Relaxed structures: In2Ga2Se3Te

In In2Ga2Se3Te, every In atom was replaced by Hg or Tl. Each began in the structure of In2Ga2Se3Te, and the atoms and the lattice relaxed within its symmetry.

In2Ga2Se3Te (R3m), relaxed in r2SCAN+D3(BJ) (our DFT code):
{"group": "R3m", "cell": {"a": 3.969, "c": 50.015}, "sites": [["Ga", "3a", 0, 0, 0.9449], ["Ga", "3a", 0, 0, 0.9935], ["In", "3a", 0, 0, 0.4458], ["In", "3a", 0, 0, 0.5014], ["Se", "3a", 0, 0, 0.0865], ["Se", "3a", 0, 0, 0.1939], ["Se", "3a", 0, 0, 0.5904], ["Te", "3a", 0, 0, 0.686]]}

In2Ga2Se3Te (R3m), relaxed in rVV10 (our DFT code):
{"group": "R3m", "cell": {"a": 4.065, "c": 49.567}, "sites": [["Ga", "3a", 0, 0, 0.0058], ["Ga", "3a", 0, 0, 0.0559], ["In", "3a", 0, 0, 0.4978], ["In", "3a", 0, 0, 0.555], ["Se", "3a", 0, 0, 0.411], ["Se", "3a", 0, 0, 0.8047], ["Se", "3a", 0, 0, 0.9149], ["Te", "3a", 0, 0, 0.3125]]}

In2Ga2Se3Te (R3m), relaxed in r2SCAN+rVV10+SOC (our DFT code):
{"group": "R3m", "cell": {"a": 3.968, "c": 49.911}, "sites": [["Ga", "3a", 0, 0, 0.0065], ["Ga", "3a", 0, 0, 0.0552], ["In", "3a", 0, 0, 0.4985], ["In", "3a", 0, 0, 0.5543], ["Se", "3a", 0, 0, 0.4098], ["Se", "3a", 0, 0, 0.8059], ["Se", "3a", 0, 0, 0.9136], ["Te", "3a", 0, 0, 0.3138]]}

In2Ga2Se3Te (R3m), relaxed in SCAN+rVV10 (VASP):
{"group": "R3m", "cell": {"a": 3.962, "c": 50.246}, "sites": [["Ga", "3a", 0, 0, 0.9455], ["Ga", "3a", 0, 0, 0.9936], ["In", "3a", 0, 0, 0.4457], ["In", "3a", 0, 0, 0.5007], ["Se", "3a", 0, 0, 0.0864], ["Se", "3a", 0, 0, 0.1933], ["Se", "3a", 0, 0, 0.5908], ["Te", "3a", 0, 0, 0.6862]]}

In2Ga2Se3Te (R3m), relaxed in HSE06+D3(BJ) (our DFT code):
{"group": "R3m", "cell": {"a": 3.931, "c": 48.496}, "sites": [["Ga", "3a", 0, 0, 0.0057], ["Ga", "3a", 0, 0, 0.0557], ["In", "3a", 0, 0, 0.4982], ["In", "3a", 0, 0, 0.5551], ["Se", "3a", 0, 0, 0.4109], ["Se", "3a", 0, 0, 0.8049], ["Se", "3a", 0, 0, 0.9151], ["Te", "3a", 0, 0, 0.3122]]}

In2Ga2Se3Te (R3m), relaxed in LDA (SIESTA):
{"group": "R3m", "cell": {"a": 3.956, "c": 48.286}, "sites": [["Ga", "3a", 0, 0, 0.0059], ["Ga", "3a", 0, 0, 0.0558], ["In", "3a", 0, 0, 0.4979], ["In", "3a", 0, 0, 0.5548], ["Se", "3a", 0, 0, 0.4116], ["Se", "3a", 0, 0, 0.8042], ["Se", "3a", 0, 0, 0.9154], ["Te", "3a", 0, 0, 0.312]]}

Hg2Ga2Se3Te (R3m), unstable to distortion according to a learned potential, relaxed in rVV10 (our DFT code):
{"group": "R3m", "cell": {"a": 4.305, "c": 45.563}, "sites": [["Ga", "3a", 0, 0, 0.0035], ["Ga", "3a", 0, 0, 0.0586], ["Hg", "3a", 0, 0, 0.4926], ["Hg", "3a", 0, 0, 0.5601], ["Se", "3a", 0, 0, 0.4128], ["Se", "3a", 0, 0, 0.8094], ["Se", "3a", 0, 0, 0.9105], ["Te", "3a", 0, 0, 0.3103]]}

Hg2Ga2Se3Te (R3m), unstable to distortion according to a learned potential, relaxed in HSE06+D3(BJ) (our DFT code):
{"group": "R3m", "cell": {"a": 4.182, "c": 44.652}, "sites": [["Ga", "3a", 0, 0, 0.0034], ["Ga", "3a", 0, 0, 0.0581], ["Hg", "3a", 0, 0, 0.4919], ["Hg", "3a", 0, 0, 0.5612], ["Se", "3a", 0, 0, 0.4121], ["Se", "3a", 0, 0, 0.8105], ["Se", "3a", 0, 0, 0.9099], ["Te", "3a", 0, 0, 0.3105]]}

Hg2Ga2Se3Te (R3m), unstable to distortion according to a learned potential, relaxed in LDA (SIESTA):
{"group": "R3m", "cell": {"a": 4.226, "c": 42.701}, "sites": [["Ga", "3a", 0, 0, 0.94], ["Ga", "3a", 0, 0, 0.997], ["Hg", "3a", 0, 0, 0.4407], ["Hg", "3a", 0, 0, 0.5079], ["Se", "3a", 0, 0, 0.0902], ["Se", "3a", 0, 0, 0.1904], ["Se", "3a", 0, 0, 0.5849], ["Te", "3a", 0, 0, 0.6912]]}

Tl2Ga2Se3Te (R3m), relaxed in r2SCAN+D3(BJ) (our DFT code):
{"group": "R3m", "cell": {"a": 4.018, "c": 49.877}, "sites": [["Ga", "3a", 0, 0, 0.9447], ["Ga", "3a", 0, 0, 0.9935], ["Se", "3a", 0, 0, 0.0844], ["Se", "3a", 0, 0, 0.1961], ["Se", "3a", 0, 0, 0.5907], ["Te", "3a", 0, 0, 0.6857], ["Tl", "3a", 0, 0, 0.4453], ["Tl", "3a", 0, 0, 0.502]]}

Tl2Ga2Se3Te (R3m), relaxed in rVV10 (our DFT code):
{"group": "R3m", "cell": {"a": 4.127, "c": 49.365}, "sites": [["Ga", "3a", 0, 0, 0.9439], ["Ga", "3a", 0, 0, 0.9944], ["Se", "3a", 0, 0, 0.0823], ["Se", "3a", 0, 0, 0.198], ["Se", "3a", 0, 0, 0.5893], ["Te", "3a", 0, 0, 0.6872], ["Tl", "3a", 0, 0, 0.444], ["Tl", "3a", 0, 0, 0.5031]]}

Tl2Ga2Se3Te (R3m), relaxed in r2SCAN+rVV10+SOC (our DFT code):
{"group": "R3m", "cell": {"a": 4.008, "c": 49.709}, "sites": [["Ga", "3a", 0, 0, 0.0064], ["Ga", "3a", 0, 0, 0.0554], ["Se", "3a", 0, 0, 0.4096], ["Se", "3a", 0, 0, 0.8041], ["Se", "3a", 0, 0, 0.9155], ["Te", "3a", 0, 0, 0.314], ["Tl", "3a", 0, 0, 0.4982], ["Tl", "3a", 0, 0, 0.5546]]}

Tl2Ga2Se3Te (R3m), relaxed in SCAN+rVV10 (VASP):
{"group": "R3m", "cell": {"a": 4.012, "c": 49.864}, "sites": [["Ga", "3a", 0, 0, 0.0064], ["Ga", "3a", 0, 0, 0.055], ["Se", "3a", 0, 0, 0.4094], ["Se", "3a", 0, 0, 0.8043], ["Se", "3a", 0, 0, 0.9155], ["Te", "3a", 0, 0, 0.3141], ["Tl", "3a", 0, 0, 0.4983], ["Tl", "3a", 0, 0, 0.5547]]}

Tl2Ga2Se3Te (R3m), relaxed in HSE06+D3(BJ) (our DFT code):
{"group": "R3m", "cell": {"a": 3.975, "c": 48.323}, "sites": [["Ga", "3a", 0, 0, 0.0055], ["Ga", "3a", 0, 0, 0.0557], ["Se", "3a", 0, 0, 0.4105], ["Se", "3a", 0, 0, 0.8031], ["Se", "3a", 0, 0, 0.9171], ["Te", "3a", 0, 0, 0.3124], ["Tl", "3a", 0, 0, 0.4978], ["Tl", "3a", 0, 0, 0.5556]]}

Tl2Ga2Se3Te (R3m), relaxed in LDA (SIESTA):
{"group": "R3m", "cell": {"a": 4.014, "c": 47.961}, "sites": [["Ga", "3a", 0, 0, 0.0057], ["Ga", "3a", 0, 0, 0.0561], ["Se", "3a", 0, 0, 0.4113], ["Se", "3a", 0, 0, 0.8016], ["Se", "3a", 0, 0, 0.9181], ["Te", "3a", 0, 0, 0.3122], ["Tl", "3a", 0, 0, 0.4971], ["Tl", "3a", 0, 0, 0.5558]]}

Hg2Ga2Se3Te (R3m), held on the lattice of In2Ga2Se3Te, relaxed in r2SCAN+D3(BJ) (our DFT code):
{"group": "R3m", "cell": {"a": 3.97, "c": 49.987}, "sites": [["Ga", "3a", 0, 0, 0.0058], ["Ga", "3a", 0, 0, 0.0546], ["Hg", "3a", 0, 0, 0.4982], ["Hg", "3a", 0, 0, 0.556], ["Se", "3a", 0, 0, 0.4093], ["Se", "3a", 0, 0, 0.8098], ["Se", "3a", 0, 0, 0.9111], ["Te", "3a", 0, 0, 0.313]]}

Hg2Ga2Se3Te (R3m), held on the lattice of In2Ga2Se3Te, relaxed in rVV10 (our DFT code):
{"group": "R3m", "cell": {"a": 4.067, "c": 49.523}, "sites": [["Ga", "3a", 0, 0, 0.9445], ["Ga", "3a", 0, 0, 0.995], ["Hg", "3a", 0, 0, 0.4435], ["Hg", "3a", 0, 0, 0.5024], ["Se", "3a", 0, 0, 0.0867], ["Se", "3a", 0, 0, 0.1926], ["Se", "3a", 0, 0, 0.5891], ["Te", "3a", 0, 0, 0.6885]]}

Hg2Ga2Se3Te (R3m), held on the lattice of In2Ga2Se3Te, relaxed in HSE06+D3(BJ) (our DFT code):
{"group": "R3m", "cell": {"a": 3.932, "c": 48.51}, "sites": [["Ga", "3a", 0, 0, 0.0048], ["Ga", "3a", 0, 0, 0.0551], ["Hg", "3a", 0, 0, 0.4967], ["Hg", "3a", 0, 0, 0.5581], ["Se", "3a", 0, 0, 0.4105], ["Se", "3a", 0, 0, 0.8084], ["Se", "3a", 0, 0, 0.9132], ["Te", "3a", 0, 0, 0.311]]}

Hg2Ga2Se3Te (R3m), held on the lattice of In2Ga2Se3Te, relaxed in LDA (SIESTA):
{"group": "R3m", "cell": {"a": 3.958, "c": 48.246}, "sites": [["Ga", "3a", 0, 0, 0.0048], ["Ga", "3a", 0, 0, 0.0554], ["Hg", "3a", 0, 0, 0.4988], ["Hg", "3a", 0, 0, 0.5557], ["Se", "3a", 0, 0, 0.4114], ["Se", "3a", 0, 0, 0.8079], ["Se", "3a", 0, 0, 0.9134], ["Te", "3a", 0, 0, 0.3105]]}
